Computed properties of Ca2TiPtO6 (C2/m)

The starting structure is that of CaPtO3 (Cmcm), with half of the Pt replaced by Ti in one ordered arrangement.

VASP relaxed the cell in PBEsol, with PBE PAW potentials (O, Ca_sv, Ti_sv, Pt), a 520 eV cutoff, Gaussian smearing of 0.02 eV. A copy was also relaxed with the machine-learned potential MACE-MPA-0+D3(BJ).

Computing times, on virtual CPUs of a shared server
Method | k-points | One run
PBEsol (VASP) | 9×9×4 | 3.1 min on 4 CPUs
MACE-MPA-0+D3(BJ) | n/a | under 1 s on 1 CPU
One run is the wall time to compute the 10-atom cell from scratch, at fixed geometry with those k-points, plus any analysis of its bands, orbitals and charges, which differs between methods.

A machine-learned potential finds that this structure, once disturbed, distorts and gains at least 13 meV per atom. Spin-orbit coupling is left out of the properties listed below, though the crystal holds Pt. In PBEsol, the conduction edge lies off the points of symmetry and was only roughly located, which at times puts the electron mass 10% or more off. In PBEsol, the valence edge lies off the points of symmetry and was only roughly located, which at times puts the hole mass 10% or more off.

data_Ca2TiPtO6
_symmetry_space_group_name_H-M 'C2/m'
_symmetry_Int_Tables_number 12
_cell_length_a 9.886
_cell_length_b 3.055
_cell_length_c 7.348
_cell_angle_alpha 90
_cell_angle_beta 90.93
_cell_angle_gamma 90
loop_
_atom_site_label
_atom_site_fract_x
_atom_site_fract_y
_atom_site_fract_z
O1 0.3741 0 0.0535
O2 0.3684 0 0.4544
O3 0.0703 0 0.2458
Ca1 0.7445 0 0.2468
Ti1 0 0 0
Pt1 0 0 0.5

Ca has 8 O at 2.30 to 2.48 Å; Ti has 6 O at 1.92 to 2.01 Å; Pt has 6 O at 2.00 to 2.03 Å.

Property | PBEsol | MACE-MPA-0+D3(BJ)
Band gap (eV) | 1.14 | n/a
Formation energy (eV/atom) | −2.446 | −2.557
Volume per atom (Å³) | 11.09 | 11.29
Bulk modulus (GPa) | n/a | 171
Harmonic-mean electron mass (m_e) | 0.833 | n/a
Harmonic-mean hole mass (m_e) | 2.76 | n/a

In PBEsol the gap is nearly direct; the valence edge is mainly O p and Pt d; the conduction edge is mainly Ti d and Pt d.

At 0 K, MACE-MPA-0+D3(BJ) finds it unstable, with imaginary vibration at the zone centre (down to 177i cm⁻¹).